Relaxed structures: In3AsSb2

A uniaxial stress strained In3AsSb2 along [010]. Positive strain is tensile. Indices refer to the conventional cell of the ordered crystal (Cm). The atoms and the rest of the lattice relaxed, so that the only stress is the imposed one.

In3AsSb2 (Cm), relaxed in PBEsol (VASP):
{"group": "Cm", "cell": {"a": 6.537, "b": 5.694, "c": 8.401, "beta": 104.41}, "sites": [["As", "2a", 0.3395, 0, 0.3388], ["In", "2a", 0.0711, 0.5, 0.0983], ["In", "2a", 0.2507, 0, 0.7518], ["In", "2a", 0.4328, 0.5, 0.405], ["Sb", "2a", 0.1563, 0.5, 0.6532], ["Sb", "2a", 0.4996, 0.5, 0.0029]]}

In3AsSb2 (Cm), -0.8% uniaxial strain along [010], relaxed in PBEsol (VASP):
{"group": "Cm", "cell": {"a": 6.576, "b": 5.654, "c": 8.421, "beta": 104.7}, "sites": [["As", "2a", 0.3335, 0, 0.3329], ["In", "2a", 0.0784, 0.5, 0.1038], ["In", "2a", 0.2561, 0, 0.7574], ["In", "2a", 0.4368, 0.5, 0.4105], ["Sb", "2a", 0.1511, 0.5, 0.648], ["Sb", "2a", 0.4941, 0.5, 0.9975]]}

In3AsSb2 (Cm), +0.8% uniaxial strain along [010], relaxed in PBEsol (VASP):
{"group": "Cm", "cell": {"a": 6.506, "b": 5.746, "c": 8.383, "beta": 104.25}, "sites": [["As", "2a", 0.3439, 0, 0.343], ["In", "2a", 0.0654, 0.5, 0.094], ["In", "2a", 0.2466, 0, 0.7474], ["In", "2a", 0.4297, 0.5, 0.401], ["Sb", "2a", 0.0038, 0, 0.0072], ["Sb", "2a", 0.1607, 0.5, 0.6575]]}

In3AsSb2 (Cm), +1.6% uniaxial strain along [010], relaxed in PBEsol (VASP):
{"group": "Cm", "cell": {"a": 6.48, "b": 5.791, "c": 8.371, "beta": 104.18}, "sites": [["As", "2a", 0.3468, 0, 0.3456], ["In", "2a", 0.0616, 0.5, 0.0908], ["In", "2a", 0.2436, 0, 0.7443], ["In", "2a", 0.4273, 0.5, 0.3985], ["Sb", "2a", 0.0067, 0, 0.0103], ["Sb", "2a", 0.164, 0.5, 0.6605]]}

In3AsSb2 (Cm), +1.6% uniaxial strain along [010], other dimensions held, relaxed in PBEsol (VASP):
{"group": "Cm", "cell": {"a": 6.532, "b": 5.791, "c": 8.399, "beta": 104.37}, "sites": [["As", "2a", 0.3451, 0, 0.3437], ["In", "2a", 0.0639, 0.5, 0.0929], ["In", "2a", 0.2454, 0, 0.7461], ["In", "2a", 0.4293, 0.5, 0.4001], ["Sb", "2a", 0.0052, 0, 0.0084], ["Sb", "2a", 0.1611, 0.5, 0.6587]]}
